Relaxed structures: WRuNiSi3

Films of WRuNiSi3 with (11-20) faces were cut to different thicknesses. Each has the bulk's composition, and bare surfaces. Indices refer to the conventional cell of the ordered crystal (R3m). The in-plane lattice was held at the bulk's, and all atoms relaxed.

The (11-20) surface of WRuNiSi3 (R3m), 3.9 Å film, relaxed in r2SCAN:
12
Lattice="7.0476 0.0021 0 -2.1608 6.4012 0 0 0 14.9464" pbc="T T F"
Si 3.48 2.481 6.436
Ni 3.546 0.062 6.481
Ru -1.045 3.124 6.539
W 1.375 4.04 6.576
Si 5.619 0.811 6.762
Si -0.757 5.49 6.759
Si 0.323 2.289 8.187
Si 4.539 4.011 8.184
W 2.455 0.839 8.37
Ru -2.126 6.325 8.407
Ni 2.465 3.263 8.466
Si 2.399 5.682 8.51

The (11-20) surface of WRuNiSi3 (R3m), 3.9 Å film, relaxed in PBEsol:
12
Lattice="7.0273 -0.0001 0 -2.1565 6.3887 0 0 0 14.9464" pbc="T T F"
Si 3.462 2.477 6.437
Ni 3.539 0.055 6.457
Ru -1.041 3.12 6.547
W 1.365 4.026 6.599
Si 5.614 0.806 6.745
Si -0.762 5.486 6.732
Si 0.316 2.291 8.214
Si 4.536 4.001 8.201
W 2.443 0.832 8.347
Ru -2.119 6.315 8.399
Ni 2.461 3.25 8.489
Si 2.384 5.672 8.51

The (11-20) surface of WRuNiSi3 (R3m), 5.8 Å film, relaxed in r2SCAN:
18
Lattice="7.0476 0.0021 0 -2.1608 6.4012 0 0 0 16.8929" pbc="T T F"
Si 3.562 2.47 6.476
Ru -1.015 3.133 6.523
W 1.376 3.994 6.487
Si 5.55 0.787 6.603
Ni 1.339 6.395 6.626
Si -0.786 5.473 6.715
Ru 0.001 0.024 8.446
W 2.334 0.921 8.446
Si 0.159 2.53 8.446
Ni 2.461 3.305 8.446
Si 4.793 3.923 8.446
Si 2.528 5.621 8.446
Si -0.786 5.473 10.178
Si 5.55 0.787 10.29
Ni 1.339 6.395 10.267
Si 3.562 2.47 10.416
Ru -1.015 3.133 10.369
W 1.376 3.994 10.405

The (11-20) surface of WRuNiSi3 (R3m), 5.8 Å film, relaxed in PBEsol:
18
Lattice="7.0273 -0.0001 0 -2.1565 6.3887 0 0 0 16.8929" pbc="T T F"
Si 3.54 2.461 6.461
Ru -1.022 3.123 6.527
W 1.363 3.983 6.505
Si 5.542 0.783 6.613
Ni 1.332 6.381 6.616
Si -0.789 5.462 6.726
Ru -0.004 0.031 8.446
W 2.339 0.919 8.446
Si 0.176 2.532 8.446
Ni 2.488 3.297 8.446
Si 4.779 3.915 8.446
Si 2.507 5.608 8.446
Si -0.789 5.462 10.167
Si 5.542 0.783 10.28
Ni 1.332 6.381 10.277
Si 3.54 2.461 10.431
Ru -1.022 3.123 10.366
W 1.363 3.983 10.388

The (11-20) surface of WRuNiSi3 (R3m), 7.8 Å film, relaxed in r2SCAN:
24
Lattice="7.0476 0.0021 0 -2.1608 6.4012 0 0 0 18.8393" pbc="T T F"
Si 5.448 0.688 6.316
Si 3.549 2.484 6.506
Ni 1.282 6.248 6.503
W 1.358 3.878 6.578
Si -0.857 5.349 6.614
Ru -0.956 2.955 6.775
Ru -0.039 0.266 8.156
W 2.42 0.907 8.304
Si 2.54 5.641 8.371
Si 4.805 4.089 8.512
Ni 2.542 3.306 8.596
Si 0.181 2.605 8.732
Si -0.899 5.805 10.108
Ni 3.623 0.106 10.243
Si 5.886 0.889 10.327
Si 3.62 2.44 10.468
W 1.34 4.107 10.535
Ru -1.119 3.467 10.683
Ru -2.037 6.156 12.065
Si 0.223 2.148 12.226
W 2.439 0.678 12.261
Ni 2.362 3.048 12.336
Si 2.468 5.685 12.333
Si 4.368 3.889 12.523

The (11-20) surface of WRuNiSi3 (R3m), 7.8 Å film, relaxed in PBEsol:
24
Lattice="7.0273 -0.0001 0 -2.1565 6.3887 0 0 0 18.8393" pbc="T T F"
Si 5.44 0.662 6.319
Si 3.526 2.486 6.498
Ni 1.269 6.222 6.495
W 1.331 3.853 6.598
Si -0.863 5.331 6.637
Ru -0.973 2.93 6.802
Ru -0.042 0.282 8.149
W 2.426 0.916 8.301
Si 2.528 5.635 8.368
Si 4.792 4.089 8.531
Ni 2.558 3.315 8.601
Si 0.205 2.609 8.75
Si -0.873 5.804 10.089
Ni 3.636 0.121 10.239
Si 5.87 0.895 10.308
Si 3.606 2.441 10.471
W 1.347 4.111 10.538
Ru -1.12 3.477 10.691
Ru -2.051 6.124 12.037
W 2.409 0.659 12.241
Si 0.215 2.137 12.203
Ni 2.348 3.027 12.345
Si 2.448 5.681 12.342
Si 4.362 3.857 12.52
